Relaxed structures: ZnO

In ZnO, one Zn atom in 24 was replaced by Cr or Bi. All runs used one cell of 48 atoms, in which the atoms and the lattice relaxed.

Cr substituting for Zn in ZnO (P63mc), 1 in 24, spin-polarized, relaxed in r2SCAN (doubtful: the run may have ended in a false, metastable or unconverged electronic or spin state):
{"group": "R3", "cell": {"a": 11.251, "c": 15.589}, "sites": [["Cr", "3a", 0, 0, 0.337], ["O", "3a", 0, 0, 0.213], ["O", "3a", 0, 0, 0.535], ["O", "3a", 0, 0, 0.8731], ["O", "9b", 0.0003, 0.3334, 0.04], ["O", "9b", 0.0006, 0.4997, 0.8732], ["O", "9b", 0.0008, 0.5005, 0.5402], ["O", "9b", 0.0014, 0.8353, 0.7053], ["O", "9b", 0.1618, 0.6668, 0.0395], ["O", "9b", 0.1658, 0.1645, 0.0417], ["O", "9b", 0.1671, 0.8324, 0.5398], ["Zn", "3a", 0, 0, 0.6636], ["Zn", "3a", 0, 0, 0.9997], ["Zn", "9b", 0, 0.3327, 0.8336], ["Zn", "9b", 0.0002, 0.8303, 0.5007], ["Zn", "9b", 0.0005, 0.8344, 0.8323], ["Zn", "9b", 0.0038, 0.5019, 0.6671], ["Zn", "9b", 0.1665, 0.6673, 0.8349], ["Zn", "9b", 0.1671, 0.3344, 0.667], ["Zn", "9b", 0.1673, 0.3361, 0.3335]]}

Cr substituting for Zn in ZnO (P63mc), 1 in 24, spin-polarized, relaxed in PBEsol:
{"group": "R3", "cell": {"a": 11.219, "c": 15.637}, "sites": [["Cr", "3a", 0, 0, 0.5032], ["O", "3a", 0, 0, 0.04], ["O", "3a", 0, 0, 0.3823], ["O", "3a", 0, 0, 0.7038], ["O", "9b", 0.0002, 0.5, 0.7074], ["O", "9b", 0.0005, 0.4999, 0.0399], ["O", "9b", 0.0006, 0.3339, 0.2067], ["O", "9b", 0.0008, 0.834, 0.8725], ["O", "9b", 0.165, 0.1649, 0.5386], ["O", "9b", 0.1661, 0.1654, 0.2085], ["O", "9b", 0.1667, 0.8326, 0.7064], ["Zn", "3a", 0, 0, 0.166], ["Zn", "3a", 0, 0, 0.8318], ["Zn", "9b", 0, 0.3327, 0.9999], ["Zn", "9b", 0.0002, 0.8315, 0.6678], ["Zn", "9b", 0.0006, 0.8343, 0.9991], ["Zn", "9b", 0.0035, 0.5014, 0.8334], ["Zn", "9b", 0.1661, 0.6674, 0.0009], ["Zn", "9b", 0.1668, 0.3343, 0.8331], ["Zn", "9b", 0.1672, 0.3359, 0.4996]]}

Cr substituting for Zn in ZnO (P63mc), 1 in 24, spin-polarized, relaxed in r2SCAN+rVV10 (doubtful: the run may have ended in a false, metastable or unconverged electronic or spin state):
{"group": "R3", "cell": {"a": 11.219, "c": 15.535}, "sites": [["Cr", "3a", 0, 0, 0.338], ["O", "3a", 0, 0, 0.2139], ["O", "3a", 0, 0, 0.5343], ["O", "3a", 0, 0, 0.873], ["O", "9b", 0.0003, 0.3334, 0.0399], ["O", "9b", 0.0007, 0.4996, 0.8731], ["O", "9b", 0.0009, 0.5006, 0.5402], ["O", "9b", 0.0015, 0.8355, 0.705], ["O", "9b", 0.1617, 0.6668, 0.0394], ["O", "9b", 0.1657, 0.1643, 0.042], ["O", "9b", 0.1672, 0.8322, 0.5398], ["Zn", "3a", 0, 0, 0.6631], ["Zn", "3a", 0, 0, 0.9996], ["Zn", "9b", 0, 0.3327, 0.8336], ["Zn", "9b", 0.0002, 0.83, 0.5008], ["Zn", "9b", 0.0006, 0.8346, 0.8321], ["Zn", "9b", 0.0041, 0.502, 0.6671], ["Zn", "9b", 0.1669, 0.6674, 0.8352], ["Zn", "9b", 0.1672, 0.3346, 0.667], ["Zn", "9b", 0.1672, 0.3362, 0.3335]]}

Bi substituting for Zn in ZnO (P63mc), 1 in 24, relaxed in r2SCAN:
{"group": "R3", "cell": {"a": 11.31, "c": 15.799}, "sites": [["Bi", "3a", 0, 0, 0.5032], ["O", "3a", 0, 0, 0.0393], ["O", "3a", 0, 0, 0.3616], ["O", "3a", 0, 0, 0.7018], ["O", "9b", 0.0038, 0.3359, 0.2074], ["O", "9b", 0.0038, 0.5013, 0.0428], ["O", "9b", 0.0052, 0.8386, 0.8727], ["O", "9b", 0.1463, 0.6678, 0.2133], ["O", "9b", 0.1663, 0.8324, 0.0395], ["O", "9b", 0.1666, 0.3363, 0.7073], ["O", "9b", 0.1671, 0.1629, 0.2048], ["Zn", "3a", 0, 0, 0.1648], ["Zn", "3a", 0, 0, 0.8307], ["Zn", "9b", 0, 0.8273, 0.6736], ["Zn", "9b", 0.0001, 0.3326, 0.3335], ["Zn", "9b", 0.0004, 0.835, 0.9991], ["Zn", "9b", 0.0099, 0.5049, 0.8311], ["Zn", "9b", 0.1619, 0.667, 0.9953], ["Zn", "9b", 0.1634, 0.3336, 0.8331], ["Zn", "9b", 0.1711, 0.343, 0.5017]]}

Bi substituting for Zn in ZnO (P63mc), 1 in 24, relaxed in PBEsol:
{"group": "R3", "cell": {"a": 11.29, "c": 15.801}, "sites": [["Bi", "3a", 0, 0, 0.3365], ["O", "3a", 0, 0, 0.195], ["O", "3a", 0, 0, 0.5354], ["O", "3a", 0, 0, 0.8729], ["O", "9b", 0.0035, 0.3357, 0.0408], ["O", "9b", 0.0037, 0.5011, 0.8761], ["O", "9b", 0.0049, 0.8385, 0.7062], ["O", "9b", 0.146, 0.6677, 0.0467], ["O", "9b", 0.1663, 0.8325, 0.8729], ["O", "9b", 0.1666, 0.3363, 0.5407], ["O", "9b", 0.1671, 0.1631, 0.0384], ["Zn", "3a", 0, 0, 0.664], ["Zn", "3a", 0, 0, 0.9981], ["Zn", "9b", 0, 0.8275, 0.5068], ["Zn", "9b", 0.0001, 0.3327, 0.1667], ["Zn", "9b", 0.0003, 0.835, 0.8324], ["Zn", "9b", 0.0098, 0.5046, 0.6643], ["Zn", "9b", 0.1619, 0.667, 0.8288], ["Zn", "9b", 0.1636, 0.3336, 0.6663], ["Zn", "9b", 0.1708, 0.3429, 0.3348]]}

Bi substituting for Zn in ZnO (P63mc), 1 in 24, relaxed in r2SCAN+rVV10:
{"group": "R3", "cell": {"a": 11.274, "c": 15.75}, "sites": [["Bi", "3a", 0, 0, 0.5034], ["O", "3a", 0, 0, 0.0392], ["O", "3a", 0, 0, 0.3615], ["O", "3a", 0, 0, 0.7016], ["O", "9b", 0.004, 0.5013, 0.043], ["O", "9b", 0.0041, 0.336, 0.2075], ["O", "9b", 0.0054, 0.8388, 0.8727], ["O", "9b", 0.146, 0.6679, 0.2135], ["O", "9b", 0.1663, 0.8323, 0.0395], ["O", "9b", 0.1666, 0.3365, 0.7073], ["O", "9b", 0.1671, 0.1628, 0.2048], ["Zn", "3a", 0, 0, 0.1647], ["Zn", "3a", 0, 0, 0.8304], ["Zn", "9b", 0.0002, 0.3325, 0.3335], ["Zn", "9b", 0.0004, 0.835, 0.999], ["Zn", "9b", 0.01, 0.505, 0.831], ["Zn", "9b", 0.1605, 0.6667, 0.3405], ["Zn", "9b", 0.1619, 0.6669, 0.9953], ["Zn", "9b", 0.1632, 0.3337, 0.833], ["Zn", "9b", 0.1711, 0.343, 0.5019]]}
